Relaxed structures: Sn9Si

The amount of Al in Sn9Si was varied, by putting it in place of one Sn atom (site 1 of 9) in cells of 30 and 10 atoms. In each cell the atoms and the lattice relaxed.

Al substituting for Sn (site 1 of 9) in Sn9Si (R3m), 3.7% Al, relaxed in PBEsol:
30
Lattice="-0.0009 -7.8277 -0.0004 6.7786 3.9146 -0.0004 -2.2611 1.3054 18.5828" pbc="T T T"
Sn 2.258 -3.906 2.526
Sn -0.007 -0.003 2.526
Sn 4.526 -0.004 2.526
Sn 0.006 -5.222 3.565
Sn 2.26 -1.297 3.559
Sn 4.513 2.606 3.559
Sn -0.002 -5.217 6.381
Sn 2.258 -1.305 6.374
Sn 4.519 2.611 6.374
Sn -0.001 -2.607 7.397
Sn 4.516 -2.61 7.397
Sn 2.261 1.304 7.395
Sn -0.002 -2.604 10.218
Sn 4.514 -2.61 10.218
Sn 2.262 1.304 10.216
Sn 2.254 -3.916 11.237
Sn 0 0.006 11.237
Sn 4.522 -0.001 11.237
Sn 2.218 -3.935 14.055
Sn -0.002 0.046 14.056
Sn 4.555 -0.021 14.056
Sn 2.258 -1.304 15.029
Sn 4.518 2.611 15.029
Sn -0.002 -5.218 15.197
Al -0.002 -5.217 17.906
Sn 2.257 -1.303 17.876
Sn 4.517 2.611 17.876
Si -2.185 -6.478 18.506
Si -0.002 -2.697 18.506
Si 2.181 1.35 18.506

Al substituting for Sn (site 1 of 9) in Sn9Si (R3m), 11.1% Al, relaxed in PBEsol:
10
Lattice="2.2351 3.8713 0 2.2352 -3.8713 0.0001 -0.0002 2.581 -18.5295" pbc="T T T"
Sn 2.235 -1.291 -16.168
Sn 2.235 1.29 -15.027
Sn 2.235 1.291 -12.217
Sn 2.234 3.872 -11.151
Sn 2.235 3.872 -8.334
Sn 2.235 -1.29 -7.266
Sn 2.235 -1.29 -4.455
Sn 2.235 1.29 -3.319
Al 2.236 1.29 -0.585
Si 2.236 3.871 -0.229
